Relaxed structures: TiCuAl4

In TiCuAl4, one Cu atom in 4 was replaced by Li or Fe. All runs used one cell of 24 atoms, in which the atoms and the lattice relaxed.

TiCuAl4 (Cmmm), relaxed in PBEsol (VASP):
{"group": "Cmmm", "cell": {"a": 9.022, "b": 11.045, "c": 4.317}, "sites": [["Al", "2c", 0, 0.5, 0.5], ["Al", "2d", 0, 0, 0.5], ["Al", "4e", 0.25, 0.25, 0], ["Al", "4g", 0.2493, 0.5, 0], ["Al", "4j", 0, 0.2616, 0.5], ["Cu", "4i", 0, 0.3801, 0], ["Ti", "4i", 0, 0.1252, 0]]}

Li substituting for Cu in TiCuAl4 (Cmmm), 1 in 4, relaxed in PBEsol (VASP):
24
Lattice="4.5068 5.5573 4.3382 -4.5068 5.5573 4.3382 -4.5068 -5.5573 4.3382" pbc="T T T"
Ti -4.507 -4.169 4.338
Al -2.255 -2.774 4.338
Cu -4.507 -1.346 4.338
Al -2.273 -0.012 4.338
Cu -4.507 1.351 4.338
Ti 0 1.371 4.338
Al -2.251 2.76 4.338
Ti -4.507 4.166 4.338
Li 0 4.241 4.338
Al -4.507 -2.665 6.505
Al -4.507 0.007 6.486
Al -4.507 2.656 6.518
Al 0 2.893 6.509
Al -4.507 5.55 6.5
Al 0 5.564 6.529
Al 0 8.213 6.497
Al -6.765 0.037 8.676
Al -2.249 0.037 8.676
Cu -4.507 1.325 8.676
Al -2.252 2.784 8.676
Ti -4.507 4.172 8.676
Al -2.234 5.545 8.676
Al -2.256 8.318 8.676
Al -4.507 5.55 10.853

Li substituting for Cu in TiCuAl4 (Cmmm), 1 in 4, relaxed in PBE (CP2K):
24
Lattice="4.5616 5.5943 4.3899 -4.5616 5.5943 4.3899 -4.5616 -5.5943 4.3899" pbc="T T T"
Ti -4.562 -4.195 4.39
Al -2.281 -2.793 4.39
Cu -4.562 -1.355 4.39
Al -2.292 -0.012 4.39
Cu -4.562 1.36 4.39
Ti 0 1.385 4.39
Al -2.276 2.781 4.39
Ti -4.562 4.192 4.39
Li 0 4.27 4.39
Al -4.562 -2.684 6.584
Al -4.562 0.005 6.561
Al -4.562 2.676 6.597
Al 0 2.911 6.585
Al -4.562 5.588 6.577
Al 0 5.599 6.609
Al 0 8.27 6.572
Al -6.856 0.037 8.78
Al -2.267 0.037 8.78
Cu -4.562 1.324 8.78
Al -2.281 2.801 8.78
Ti -4.562 4.198 8.78
Al -2.269 5.582 8.78
Al -2.286 8.376 8.78
Al -4.562 5.588 10.982

Fe substituting for Cu in TiCuAl4 (Cmmm), 1 in 4, relaxed in PBEsol (VASP):
24
Lattice="4.4535 5.5301 4.3129 -4.4535 5.5301 4.3129 -4.4535 -5.5301 4.3129" pbc="T T T"
Al 0 0.011 2.158
Ti -4.453 -4.16 4.313
Al -2.247 -2.75 4.313
Cu -4.453 -1.326 4.313
Al -2.239 0.007 4.313
Cu -4.453 1.289 4.313
Ti 0 1.385 4.313
Al -2.192 2.803 4.313
Al 2.192 2.803 4.313
Ti -4.453 4.155 4.313
Fe 0 4.188 4.313
Al -2.146 5.483 4.313
Al 2.146 5.483 4.313
Al -4.453 2.632 6.446
Al 0 2.907 6.446
Al 0 5.491 6.394
Al -4.453 -2.623 6.493
Al -4.453 -0.039 6.545
Al 0 0.011 6.468
Al 0 8.162 6.493
Cu -4.453 1.4 8.626
Al -2.206 2.78 8.626
Ti -4.453 4.143 8.626
Al -2.215 5.537 8.626

Fe substituting for Cu in TiCuAl4 (Cmmm), 1 in 4, relaxed in PBE (CP2K):
24
Lattice="4.5037 5.5736 4.3611 -4.5037 5.5736 4.3611 -4.5037 -5.5736 4.3611" pbc="T T T"
Al 0 0.013 2.183
Ti -4.504 -4.192 4.361
Al -2.274 -2.77 4.361
Cu -4.504 -1.337 4.361
Al -2.255 0.007 4.361
Cu -4.504 1.293 4.361
Ti 0 1.399 4.361
Al -2.22 2.825 4.361
Al 2.22 2.825 4.361
Ti -4.504 4.187 4.361
Fe 0 4.222 4.361
Al -2.175 5.523 4.361
Al 2.175 5.523 4.361
Al 0 0.013 6.539
Al -4.504 2.654 6.516
Al 0 2.928 6.52
Al 0 5.532 6.459
Al -4.504 -2.645 6.563
Al -4.504 -0.041 6.625
Al 0 8.228 6.568
Cu -4.504 1.417 8.722
Al -2.23 2.803 8.722
Ti -4.504 4.175 8.722
Al -2.249 5.581 8.722
